Crystal record: NiCr2Mn2Ge4 (Cmce)

The starting structure is that of Hf2Ni3Si4 (Cmce), with Hf replaced by Cr, the Ni on one of its sites replaced by Mn, and Si replaced by Ge.

VASP relaxed the atoms and the lattice in PBE, with PBE PAW potentials (Cr_pv, Mn_pv, Ni_pv, Ge_d), a 520 eV cutoff, Gaussian smearing of 0.1 eV and 5×5×4 k-points along the computed cell's own vectors. The spins are collinear and spin–orbit coupling is left out, so no moment has an orbital part. An atom's moment is the part within a sphere round it, so the atoms' moments needn't add up to the cell's. In a test, such moments on V to Ni lay typically 0.2 to 0.4 μB from measured ordered moments. In a test, a search of spin orders like the one below ended with antiparallel spins for three in four known antiferromagnets, and with parallel ones for seven in eight ferromagnets.

Computing times, on virtual CPUs of a shared Intel Xeon server
Method | k-points | Work | Runs | Total CPU time
PBE (VASP) | 5×5×4 | 1 cell of 18 atoms, relaxed | 7 | 7.6 h
A total includes any relaxation, mostly from another method's geometry, and further runs for band edges, spin states, other properties or references, whose cells and meshes can differ.

A machine-learned potential finds that the relaxed structure, once disturbed, distorts and gains about 148 meV per atom or more. The PBE formation energy is against the pure elements, each relaxed by the same method, and has no fitted corrections. In a test on known compounds, such values lay typically 0.05 eV per atom from measured enthalpies, and over 0.18 in one case of ten.

Net spin moment of the 18-atom cell: PBE gives 19.93 μB
Formation energy: PBE gives 0.125 eV/atom
Volume: PBE gives 14.33 Å³ per atom

In PBE the state given has parallel spins, and no gap or one of under 0.1 eV. Its spins started with sizes of 3 μB on Cr, 4 μB on Mn and 1.5 μB on Ni. The crystal was first relaxed from a start with parallel spins, and two other patterns of signs were then tried at that geometry. The first state is the one given. The nearest other had antiparallel spins that don't cancel, with a net moment of 14.05 μB for this cell, and lay 5 meV per atom of Cr or Mn above it. So small a difference leaves the true order open. The relaxation kept the symmetry of the atoms and their starting spins. Any distortions of under 0.02 Å were then averaged out.

As the formation energy is positive, the crystal is unstable against its elements in this method.

The crystal is orthorhombic (Cmce). Its 18-atom cell in extended XYZ format, in Å:
18
Lattice="2.6774 -7.124 0 2.6774 7.124 0 0 0 6.761" pbc="T T T"
Cr 2.677 1.439 6.174
Cr 2.677 -1.439 0.587
Cr 2.677 5.685 2.793
Cr 2.677 -5.685 3.968
Mn 4.016 -3.225 5.071
Mn 4.016 3.225 1.69
Mn 1.339 3.225 1.69
Mn 1.339 -3.225 5.071
Ni 2.677 0 3.38
Ni 0 0 0
Ge 2.677 2.455 3.679
Ge 2.677 -2.455 3.082
Ge 2.677 4.669 0.299
Ge 2.677 -4.669 6.462
Ge 1.339 -0.794 5.071
Ge 1.339 0.794 1.69
Ge 4.016 -0.794 5.071
Ge 4.016 0.794 1.69

Spin moments in μB, in the same order of atoms:
PBE: 2.87 2.87 2.87 2.87 2.27 2.27 2.27 2.27 −0.04 −0.04 −0.15 −0.15 −0.15 −0.15 −0.11 −0.11 −0.11 −0.11